HfTi2TaSi8 (Pm)

This crystal was derived from HfTi2NbSi8 (Pm; itself made from TiSi2 by substitution) by replacing Nb by Ta.

The geometry is from r2SCAN (VASP, 500 eV cutoff) under symmetry constraints. Values from PBEsol (GPAW) and the machine-learned potential PET-OMAD-S follow a separate relaxation.

Computing times, on virtual CPUs of a shared AMD EPYC server
Method | k-points | One run
r2SCAN (VASP) | 5×9×5 | not given
r2SCAN (GPAW) | 5×9×5 | 4.5 min on 8 CPUs
PBEsol (GPAW) | 5×9×5 | 92 s on 8 CPUs
SCAN (VASP) | 5×9×5 | not given
PET-OMAD-S | n/a | under 1 s on 1 CPU
One run is the wall time to compute the 12-atom cell from scratch, at fixed geometry with those k-points, plus any analysis of its bands, orbitals and charges, which differs between methods.

The density of states is a broadened average over interpolated bands, and can be 20% or more from the value at the Fermi level itself.

Method | Formation energy (eV/atom) | Volume per atom (Å³) | Bulk modulus (GPa) | Density of states within 0.4 eV of E_F (states/eV per atom)
r2SCAN | −0.472 | 14.84 | n/a | 0.34
PBEsol | −0.584 | 14.65 | n/a | 0.37
PET-OMAD-S | −0.603 | 14.56 | 140 | n/a

It has no band gap in r2SCAN.

At 0 K, PET-OMAD-S finds no imaginary vibration in a supercell of 24 atoms.

data_HfTi2TaSi8
_symmetry_space_group_name_H-M 'Pm'
_symmetry_Int_Tables_number 6
_cell_length_a 7.119
_cell_length_b 3.59
_cell_length_c 7.192
_cell_angle_alpha 90
_cell_angle_beta 104.37
_cell_angle_gamma 90
loop_
_atom_site_label
_atom_site_fract_x
_atom_site_fract_y
_atom_site_fract_z
Si1 0.7678 0.5 0.1008
Si2 0.7158 0 0.8737
Si3 0.6272 0.5 0.5072
Si4 0.8771 0 0.5116
Si5 0.2824 0.5 0.1018
Si6 0.222 0 0.8754
Si7 0.1267 0.5 0.5088
Si8 0.3779 0 0.5084
Ti1 0.9484 0.5 0.7941
Ti2 0.4476 0.5 0.7898
Ta1 0.5551 0 0.2186
Hf1 0.0519 0 0.2098